Relaxed structures: CoZn5O6

In CoZn5O6, every Co atom was replaced by Mn, Fe, Cu or Cd. Each began in the structure of CoZn5O6, and the atoms and the lattice relaxed within its symmetry.

CoZn5O6 (Cm), spin-polarized, not the ground state, relaxed in r2SCAN:
{"group": "Cm", "cell": {"a": 11.838, "b": 3.233, "c": 7.655, "beta": 104.65}, "sites": [["Co", "2a", 0.2782, 0, 0.056], ["O", "2a", 0.0154, 0, 0.6508], ["O", "2a", 0.0711, 0, 0.2622], ["O", "2a", 0.1818, 0.5, 0.984], ["O", "2a", 0.2377, 0.5, 0.5956], ["O", "2a", 0.349, 0, 0.3183], ["O", "2a", 0.4046, 0, 0.9288], ["Zn", "2a", 0.0558, 0.5, 0.1107], ["Zn", "2a", 0.1112, 0.5, 0.7222], ["Zn", "2a", 0.2223, 0, 0.4444], ["Zn", "2a", 0.3889, 0.5, 0.7776], ["Zn", "2a", 0.4447, 0.5, 0.3887]]}

MnZn5O6 (Cm), spin-polarized, not the ground state, relaxed in r2SCAN:
{"group": "Cm", "cell": {"a": 11.915, "b": 3.255, "c": 7.707, "beta": 104.67}, "sites": [["Mn", "2a", 0.2788, 0, 0.0564], ["O", "2a", 0.0167, 0, 0.6498], ["O", "2a", 0.0711, 0, 0.2627], ["O", "2a", 0.1765, 0.5, 0.9808], ["O", "2a", 0.2377, 0.5, 0.5966], ["O", "2a", 0.3505, 0, 0.326], ["O", "2a", 0.4067, 0, 0.9239], ["Zn", "2a", 0.0544, 0.5, 0.1113], ["Zn", "2a", 0.1104, 0.5, 0.7204], ["Zn", "2a", 0.2218, 0, 0.4468], ["Zn", "2a", 0.3904, 0.5, 0.7739], ["Zn", "2a", 0.4456, 0.5, 0.3906]]}

FeZn5O6 (Cm), spin-polarized, relaxed in r2SCAN:
{"group": "Cm", "cell": {"a": 11.864, "b": 3.223, "c": 7.755, "beta": 105.26}, "sites": [["Fe", "2a", 0.2888, 0, 0.0627], ["O", "2a", 0.0155, 0, 0.6505], ["O", "2a", 0.067, 0, 0.259], ["O", "2a", 0.1836, 0.5, 0.9859], ["O", "2a", 0.235, 0.5, 0.5952], ["O", "2a", 0.3455, 0, 0.3224], ["O", "2a", 0.4041, 0, 0.9235], ["Zn", "2a", 0.0574, 0.5, 0.1078], ["Zn", "2a", 0.1123, 0.5, 0.7261], ["Zn", "2a", 0.2177, 0, 0.4447], ["Zn", "2a", 0.3884, 0.5, 0.7702], ["Zn", "2a", 0.4452, 0.5, 0.3913]]}

CuZn5O6 (Cm), spin-polarized, relaxed in PBE:
{"group": "Cm", "cell": {"a": 12.022, "b": 3.265, "c": 7.759, "beta": 104.96}, "sites": [["Cu", "2a", 0.2743, 0, 0.0521], ["O", "2a", 0.0156, 0, 0.6511], ["O", "2a", 0.0713, 0, 0.2639], ["O", "2a", 0.1821, 0.5, 0.9853], ["O", "2a", 0.2383, 0.5, 0.5965], ["O", "2a", 0.349, 0, 0.3177], ["O", "2a", 0.4055, 0, 0.9297], ["Zn", "2a", 0.0551, 0.5, 0.1123], ["Zn", "2a", 0.112, 0.5, 0.7208], ["Zn", "2a", 0.2236, 0, 0.4436], ["Zn", "2a", 0.3898, 0.5, 0.779], ["Zn", "2a", 0.444, 0.5, 0.3872]]}

CuZn5O6 (Cm), spin-polarized, relaxed in r2SCAN:
{"group": "Cm", "cell": {"a": 11.702, "b": 3.251, "c": 7.71, "beta": 106.11}, "sites": [["Cu", "2a", 0.2821, 0, 0.0564], ["O", "2a", 0.0178, 0, 0.6513], ["O", "2a", 0.0657, 0, 0.258], ["O", "2a", 0.1884, 0.5, 0.9917], ["O", "2a", 0.2349, 0.5, 0.5935], ["O", "2a", 0.3448, 0, 0.3219], ["O", "2a", 0.405, 0, 0.9205], ["Zn", "2a", 0.0574, 0.5, 0.1109], ["Zn", "2a", 0.1137, 0.5, 0.7268], ["Zn", "2a", 0.219, 0, 0.4456], ["Zn", "2a", 0.3903, 0.5, 0.7749], ["Zn", "2a", 0.4415, 0.5, 0.3878]]}

CdZn5O6 (Cm), relaxed in PBE:
{"group": "Cm", "cell": {"a": 12.254, "b": 3.325, "c": 7.922, "beta": 104.68}, "sites": [["Cd", "2a", 0.28, 0, 0.0582], ["O", "2a", 0.0181, 0, 0.6481], ["O", "2a", 0.071, 0, 0.2639], ["O", "2a", 0.1653, 0.5, 0.9731], ["O", "2a", 0.2374, 0.5, 0.5979], ["O", "2a", 0.3541, 0, 0.3419], ["O", "2a", 0.4119, 0, 0.9151], ["Zn", "2a", 0.0525, 0.5, 0.1117], ["Zn", "2a", 0.109, 0.5, 0.7172], ["Zn", "2a", 0.2212, 0, 0.4499], ["Zn", "2a", 0.3921, 0.5, 0.7682], ["Zn", "2a", 0.4481, 0.5, 0.3942]]}

CdZn5O6 (Cm), relaxed in r2SCAN:
{"group": "Cm", "cell": {"a": 12.076, "b": 3.278, "c": 7.813, "beta": 104.57}, "sites": [["Cd", "2a", 0.2801, 0, 0.0588], ["O", "2a", 0.0184, 0, 0.6478], ["O", "2a", 0.0712, 0, 0.2638], ["O", "2a", 0.1648, 0.5, 0.9727], ["O", "2a", 0.2376, 0.5, 0.598], ["O", "2a", 0.3543, 0, 0.343], ["O", "2a", 0.4121, 0, 0.9144], ["Zn", "2a", 0.052, 0.5, 0.1117], ["Zn", "2a", 0.109, 0.5, 0.7171], ["Zn", "2a", 0.2208, 0, 0.4502], ["Zn", "2a", 0.3921, 0.5, 0.7675], ["Zn", "2a", 0.4482, 0.5, 0.3943]]}

CdZn5O6 (Cm), held on the lattice of CoZn5O6, relaxed in PBE:
{"group": "Cm", "cell": {"a": 12.011, "b": 3.272, "c": 7.762, "beta": 104.86}, "sites": [["Cd", "2a", 0.2815, 0, 0.0588], ["O", "2a", 0.0189, 0, 0.6484], ["O", "2a", 0.0702, 0, 0.2632], ["O", "2a", 0.1657, 0.5, 0.9744], ["O", "2a", 0.237, 0.5, 0.5974], ["O", "2a", 0.3539, 0, 0.3443], ["O", "2a", 0.4122, 0, 0.9131], ["Zn", "2a", 0.0522, 0.5, 0.1126], ["Zn", "2a", 0.1094, 0.5, 0.7173], ["Zn", "2a", 0.22, 0, 0.4498], ["Zn", "2a", 0.392, 0.5, 0.7667], ["Zn", "2a", 0.4476, 0.5, 0.3934]]}

CdZn5O6 (Cm), held on the lattice of CoZn5O6, relaxed in r2SCAN:
{"group": "Cm", "cell": {"a": 11.839, "b": 3.233, "c": 7.655, "beta": 104.67}, "sites": [["Cd", "2a", 0.2817, 0, 0.0597], ["O", "2a", 0.0196, 0, 0.6481], ["O", "2a", 0.0703, 0, 0.2628], ["O", "2a", 0.1655, 0.5, 0.9744], ["O", "2a", 0.2372, 0.5, 0.5972], ["O", "2a", 0.3542, 0, 0.3457], ["O", "2a", 0.4124, 0, 0.912], ["Zn", "2a", 0.0516, 0.5, 0.1125], ["Zn", "2a", 0.1093, 0.5, 0.7175], ["Zn", "2a", 0.2193, 0, 0.4501], ["Zn", "2a", 0.392, 0.5, 0.7658], ["Zn", "2a", 0.4475, 0.5, 0.3936]]}
